Relaxed structures: SiGe5N8

The amount of O in SiGe5N8 was varied, by putting it in place of one N atom (site 5 of 8) in cells of 28 and 14 atoms. In each cell the atoms and the lattice relaxed.

O substituting for N (site 5 of 8) in SiGe5N8 (Pm), 6.25% O, relaxed in r2SCAN (VASP):
28
Lattice="0 0 -6.1405 8.0083 -0.005 0 -3.9998 -6.9538 3.0703" pbc="T T T"
N 2.548 -0.193 -5.373
N -2.65 -4.837 -3.838
Si 3.765 -4.116 -3.834
N 3.975 -2.389 -3.828
N 1.078 -2.276 -3.833
Ge 5.653 -1.641 -3.818
Ge 2.569 -1.203 -3.833
Ge 1.485 -5.731 -2.303
Ge -1.723 -5.311 -2.303
N -0.006 -4.639 -2.303
N 2.98 -4.597 -2.303
Ge 0.227 -2.824 -2.303
N 6.539 -2.136 -2.303
N 2.544 -0.188 -2.303
N 1.531 -6.751 -0.773
N -2.65 -4.837 -0.767
Si 3.765 -4.116 -0.772
N 3.975 -2.389 -0.778
N 1.078 -2.276 -0.773
Ge 5.653 -1.641 -0.787
Ge 2.569 -1.203 -0.772
Ge 1.508 -5.74 0.768
Ge -1.728 -5.315 0.768
N 0 -4.667 0.768
N 2.984 -4.57 0.768
Ge 0.325 -2.885 0.768
O 6.592 -2.197 0.768
N 1.531 -6.751 2.308

O substituting for N (site 5 of 8) in SiGe5N8 (Pm), 6.25% O, relaxed in PBE (VASP):
28
Lattice="0 0 -6.1975 8.0786 -0.0035 0 -4.0363 -7.0181 3.0988" pbc="T T T"
N 2.571 -0.192 -5.423
N -2.68 -4.883 -3.874
Si 3.796 -4.152 -3.869
N 4.008 -2.411 -3.864
N 1.086 -2.294 -3.868
Ge 2.59 -1.21 -3.87
Ge 5.701 -1.656 -3.849
Ge 1.498 -5.786 -2.324
Ge -1.742 -5.357 -2.324
N -0.006 -4.682 -2.324
N 3.006 -4.635 -2.324
Ge 0.233 -2.852 -2.324
N 6.597 -2.161 -2.324
N 2.566 -0.189 -2.324
N 1.55 -6.815 -0.78
N -2.68 -4.883 -0.774
Si 3.796 -4.152 -0.779
N 4.008 -2.411 -0.784
N 1.086 -2.294 -0.78
Ge 5.701 -1.656 -0.799
Ge 2.59 -1.21 -0.778
Ge 1.522 -5.796 0.775
Ge -1.748 -5.363 0.775
N -0.001 -4.712 0.775
N 3.01 -4.609 0.775
Ge 0.335 -2.917 0.775
O 6.649 -2.211 0.775
N 1.55 -6.815 2.33

O substituting for N (site 5 of 8) in SiGe5N8 (Pm), 12.5% O, relaxed in r2SCAN (VASP):
14
Lattice="0 0 -3.094 -8.0505 0.0221 0 4.006 6.9673 0" pbc="T T T"
Ge -2.537 1.245 -2.321
Ge -5.782 1.66 -2.321
N -4.052 2.319 -2.321
N -1.038 2.386 -2.321
Ge -3.723 4.102 -2.321
O 2.614 4.783 -2.321
N -1.498 6.791 -2.321
N -2.51 0.244 -0.774
N -6.706 2.146 -0.774
Si -0.259 2.851 -0.774
N -0.062 4.579 -0.774
N -2.951 4.705 -0.774
Ge 1.645 5.335 -0.774
Ge -1.454 5.781 -0.774

O substituting for N (site 5 of 8) in SiGe5N8 (Pm), 12.5% O, relaxed in PBE (VASP):
14
Lattice="0 0 -3.1179 -8.1334 0.0156 0 4.0531 7.0446 0" pbc="T T T"
Ge -2.555 1.256 -2.338
Ge -5.84 1.675 -2.338
N -4.09 2.336 -2.338
N -1.043 2.413 -2.338
Ge -3.751 4.134 -2.338
O 2.65 4.834 -2.338
N -1.513 6.864 -2.338
N -2.523 0.246 -0.779
N -6.776 2.168 -0.779
Si -0.26 2.882 -0.779
N -0.066 4.626 -0.779
N -2.977 4.751 -0.779
Ge 1.653 5.396 -0.779
Ge -1.471 5.842 -0.779
